Relaxed structures: Ba2ZrSnO6

One point defect at a time was put into Ba2ZrSnO6: Sn-on-Zr antisite; Sn vacancy. The perfect cell has 40 atoms. Its lattice was held, and the atoms relaxed.

A neutral Sn-on-Zr antisite in Ba2ZrSnO6 (Fm-3m), 40-atom cell, relaxed in r2SCAN:
{"group": "Pm-3m", "cell": {"a": 8.331}, "sites": [["Ba", "8g", 0.2487, 0.2487, 0.2487], ["O", "6e", 0, 0, 0.2491], ["O", "6f", 0.251, 0.5, 0.5], ["O", "12h", 0, 0.248, 0.5], ["Sn", "1a", 0, 0, 0], ["Sn", "1b", 0.5, 0.5, 0.5], ["Sn", "3d", 0, 0, 0.5], ["Zr", "3c", 0, 0.5, 0.5]]}

A neutral Sn-on-Zr antisite in Ba2ZrSnO6 (Fm-3m), 40-atom cell, relaxed in PBEsol:
{"group": "Pm-3m", "cell": {"a": 8.296}, "sites": [["Ba", "8g", 0.2489, 0.2489, 0.2489], ["O", "6e", 0, 0, 0.2492], ["O", "6f", 0.2504, 0.5, 0.5], ["O", "12h", 0, 0.2487, 0.5], ["Sn", "1a", 0, 0, 0], ["Sn", "1b", 0.5, 0.5, 0.5], ["Sn", "3d", 0, 0, 0.5], ["Zr", "3c", 0, 0.5, 0.5]]}

A neutral Sn vacancy in Ba2ZrSnO6 (Fm-3m), 40-atom cell, spin-polarized, relaxed in r2SCAN:
{"group": "Pm-3m", "cell": {"a": 8.331}, "sites": [["Ba", "8g", 0.2567, 0.2567, 0.2567], ["O", "6e", 0, 0, 0.2518], ["O", "6f", 0.2392, 0.5, 0.5], ["O", "12h", 0, 0.2475, 0.5], ["Sn", "3d", 0, 0, 0.5], ["Zr", "1a", 0, 0, 0], ["Zr", "3c", 0, 0.5, 0.5]]}

A neutral Sn vacancy in Ba2ZrSnO6 (Fm-3m), 40-atom cell, spin-polarized, relaxed in PBEsol:
{"group": "Pm-3m", "cell": {"a": 8.296}, "sites": [["Ba", "8g", 0.2585, 0.2585, 0.2585], ["O", "6e", 0, 0, 0.2512], ["O", "6f", 0.2409, 0.5, 0.5], ["O", "12h", 0, 0.2484, 0.5], ["Sn", "3d", 0, 0, 0.5], ["Zr", "1a", 0, 0, 0], ["Zr", "3c", 0, 0.5, 0.5]]}
